Relaxed structures: In7GaSe8

One point defect at a time was put into In7GaSe8: In-on-Se antisite (site 7 of 8); In vacancy (site 7 of 7). The perfect cell has 48 atoms. Its lattice was held, and the atoms relaxed.

In7GaSe8 (P3m1), relaxed in r2SCAN+D4:
{"group": "P3m1", "cell": {"a": 3.992, "c": 33.817}, "sites": [["Ga", "1c", "2/3", "1/3", 0.4587], ["In", "1a", 0, 0, 0.2119], ["In", "1a", 0, 0, 0.2943], ["In", "1a", 0, 0, 0.7064], ["In", "1a", 0, 0, 0.7888], ["In", "1c", "2/3", "1/3", 0.0415], ["In", "1c", "2/3", "1/3", 0.5361], ["In", "1c", "2/3", "1/3", 0.9591], ["Se", "1b", "1/3", "2/3", 0.0794], ["Se", "1b", "1/3", "2/3", 0.4274], ["Se", "1b", "1/3", "2/3", 0.5739], ["Se", "1b", "1/3", "2/3", 0.9212], ["Se", "1c", "2/3", "1/3", 0.174], ["Se", "1c", "2/3", "1/3", 0.3322], ["Se", "1c", "2/3", "1/3", 0.6685], ["Se", "1c", "2/3", "1/3", 0.8267]]}

A neutral In-on-Se antisite (site 7 of 8) in In7GaSe8 (P3m1), 48-atom cell, spin-polarized, relaxed in r2SCAN+D3(BJ):
{"group": "P31m", "cell": {"a": 6.907, "c": 33.584}, "sites": [["Ga", "1a", 0, 0, 0.4615], ["Ga", "2b", "1/3", "2/3", 0.4617], ["In", "1a", 0, 0, 0.0345], ["In", "1a", 0, 0, 0.1444], ["In", "1a", 0, 0, 0.5391], ["In", "1a", 0, 0, 0.9519], ["In", "2b", "1/3", "2/3", 0.0347], ["In", "2b", "1/3", "2/3", 0.5394], ["In", "2b", "1/3", "2/3", 0.952], ["In", "3c", 0, 0.2928, 0.2195], ["In", "3c", 0, 0.3288, 0.3028], ["In", "3c", 0, 0.3334, 0.7043], ["In", "3c", 0, 0.3334, 0.7869], ["Se", "1a", 0, 0, 0.3427], ["Se", "1a", 0, 0, 0.6666], ["Se", "1a", 0, 0, 0.825], ["Se", "2b", "1/3", "2/3", 0.1841], ["Se", "2b", "1/3", "2/3", 0.3402], ["Se", "2b", "1/3", "2/3", 0.6665], ["Se", "2b", "1/3", "2/3", 0.825], ["Se", "3c", 0, 0.666, 0.0734], ["Se", "3c", 0, 0.666, 0.4306], ["Se", "3c", 0, 0.6669, 0.9142], ["Se", "3c", 0, 0.667, 0.5773]]}

A neutral In-on-Se antisite (site 7 of 8) in In7GaSe8 (P3m1), 48-atom cell, spin-polarized, relaxed in rVV10:
{"group": "P31m", "cell": {"a": 7.073, "c": 33.21}, "sites": [["Ga", "1a", 0, 0, 0.4601], ["Ga", "2b", "1/3", "2/3", 0.4604], ["In", "1a", 0, 0, 0.0348], ["In", "1a", 0, 0, 0.1447], ["In", "1a", 0, 0, 0.5402], ["In", "1a", 0, 0, 0.9501], ["In", "2b", "1/3", "2/3", 0.0372], ["In", "2b", "1/3", "2/3", 0.5404], ["In", "2b", "1/3", "2/3", 0.952], ["In", "3c", 0, 0.6667, 0.7882], ["In", "3c", 0, 0.6668, 0.7033], ["In", "3c", 0, 0.6692, 0.3033], ["In", "3c", 0, 0.7013, 0.2172], ["Se", "1a", 0, 0, 0.3434], ["Se", "1a", 0, 0, 0.6647], ["Se", "1a", 0, 0, 0.8273], ["Se", "2b", "1/3", "2/3", 0.1806], ["Se", "2b", "1/3", "2/3", 0.3419], ["Se", "2b", "1/3", "2/3", 0.6647], ["Se", "2b", "1/3", "2/3", 0.8272], ["Se", "3c", 0, 0.3312, 0.0763], ["Se", "3c", 0, 0.3331, 0.5792], ["Se", "3c", 0, 0.3339, 0.4284], ["Se", "3c", 0, 0.3354, 0.9128]]}

A neutral In-on-Se antisite (site 7 of 8) in In7GaSe8 (P3m1), 48-atom cell, spin-polarized, relaxed in r2SCAN+D4:
{"group": "P31m", "cell": {"a": 6.915, "c": 33.817}, "sites": [["Ga", "1a", 0, 0, 0.4618], ["Ga", "2b", "1/3", "2/3", 0.462], ["In", "1a", 0, 0, 0.0341], ["In", "1a", 0, 0, 0.1447], ["In", "1a", 0, 0, 0.539], ["In", "1a", 0, 0, 0.952], ["In", "2b", "1/3", "2/3", 0.0342], ["In", "2b", "1/3", "2/3", 0.5392], ["In", "2b", "1/3", "2/3", 0.952], ["In", "3c", 0, 0.6666, 0.7865], ["In", "3c", 0, 0.6666, 0.7044], ["In", "3c", 0, 0.6717, 0.3029], ["In", "3c", 0, 0.7076, 0.22], ["Se", "1a", 0, 0, 0.3427], ["Se", "1a", 0, 0, 0.667], ["Se", "1a", 0, 0, 0.8244], ["Se", "2b", "1/3", "2/3", 0.185], ["Se", "2b", "1/3", "2/3", 0.3399], ["Se", "2b", "1/3", "2/3", 0.6669], ["Se", "2b", "1/3", "2/3", 0.8245], ["Se", "3c", 0, 0.333, 0.9145], ["Se", "3c", 0, 0.333, 0.5769], ["Se", "3c", 0, 0.334, 0.0726], ["Se", "3c", 0, 0.334, 0.431]]}

A neutral In vacancy (site 7 of 7) in In7GaSe8 (P3m1), 48-atom cell, spin-polarized, relaxed in r2SCAN+D3(BJ):
{"group": "P31m", "cell": {"a": 6.907, "c": 33.584}, "sites": [["Ga", "1a", 0, 0, 0.4577], ["Ga", "2b", "1/3", "2/3", 0.4577], ["In", "1a", 0, 0, 0.5359], ["In", "1a", 0, 0, 0.9993], ["In", "2b", "1/3", "2/3", 0.0408], ["In", "2b", "1/3", "2/3", 0.5359], ["In", "2b", "1/3", "2/3", 0.9577], ["In", "3c", 0, 0.334, 0.2008], ["In", "3c", 0, 0.334, 0.7978], ["In", "3c", 0, 0.3346, 0.284], ["In", "3c", 0, 0.3346, 0.7146], ["Se", "1a", 0, 0, 0.1629], ["Se", "1a", 0, 0, 0.3221], ["Se", "1a", 0, 0, 0.6766], ["Se", "1a", 0, 0, 0.8357], ["Se", "2b", "1/3", "2/3", 0.1621], ["Se", "2b", "1/3", "2/3", 0.3227], ["Se", "2b", "1/3", "2/3", 0.6759], ["Se", "2b", "1/3", "2/3", 0.8365], ["Se", "3c", 0, 0.6667, 0.4259], ["Se", "3c", 0, 0.6667, 0.5742], ["Se", "3c", 0, 0.7162, 0.0628], ["Se", "3c", 0, 0.7163, 0.9358]]}

A neutral In vacancy (site 7 of 7) in In7GaSe8 (P3m1), 48-atom cell, spin-polarized, relaxed in rVV10:
{"group": "P31m", "cell": {"a": 7.073, "c": 33.21}, "sites": [["Ga", "1a", 0, 0, 0.4563], ["Ga", "2b", "1/3", "2/3", 0.4563], ["In", "1a", 0, 0, 0.5372], ["In", "1a", 0, 0, 0.9993], ["In", "2b", "1/3", "2/3", 0.0424], ["In", "2b", "1/3", "2/3", 0.5372], ["In", "2b", "1/3", "2/3", 0.9561], ["In", "3c", 0, 0.6654, 0.7126], ["In", "3c", 0, 0.6654, 0.2861], ["In", "3c", 0, 0.666, 0.7984], ["In", "3c", 0, 0.666, 0.2002], ["Se", "1a", 0, 0, 0.1614], ["Se", "1a", 0, 0, 0.3252], ["Se", "1a", 0, 0, 0.6735], ["Se", "1a", 0, 0, 0.8373], ["Se", "2b", "1/3", "2/3", 0.1605], ["Se", "2b", "1/3", "2/3", 0.3259], ["Se", "2b", "1/3", "2/3", 0.6728], ["Se", "2b", "1/3", "2/3", 0.8382], ["Se", "3c", 0, 0.2837, 0.9333], ["Se", "3c", 0, 0.2837, 0.0653], ["Se", "3c", 0, 0.3333, 0.5766], ["Se", "3c", 0, 0.3333, 0.4234]]}

A neutral In vacancy (site 7 of 7) in In7GaSe8 (P3m1), 48-atom cell, spin-polarized, relaxed in r2SCAN+D4:
{"group": "P31m", "cell": {"a": 6.915, "c": 33.817}, "sites": [["Ga", "1a", 0, 0, 0.4578], ["Ga", "2b", "1/3", "2/3", 0.4578], ["In", "1a", 0, 0, 0.5356], ["In", "1a", 0, 0, 0.9993], ["In", "2b", "1/3", "2/3", 0.0406], ["In", "2b", "1/3", "2/3", 0.5356], ["In", "2b", "1/3", "2/3", 0.958], ["In", "3c", 0, 0.6655, 0.7149], ["In", "3c", 0, 0.6656, 0.2838], ["In", "3c", 0, 0.6662, 0.7977], ["In", "3c", 0, 0.6662, 0.201], ["Se", "1a", 0, 0, 0.1634], ["Se", "1a", 0, 0, 0.3216], ["Se", "1a", 0, 0, 0.6772], ["Se", "1a", 0, 0, 0.8353], ["Se", "2b", "1/3", "2/3", 0.1627], ["Se", "2b", "1/3", "2/3", 0.3221], ["Se", "2b", "1/3", "2/3", 0.6766], ["Se", "2b", "1/3", "2/3", 0.836], ["Se", "3c", 0, 0.2839, 0.9362], ["Se", "3c", 0, 0.284, 0.0624], ["Se", "3c", 0, 0.3333, 0.5736], ["Se", "3c", 0, 0.3333, 0.4264]]}
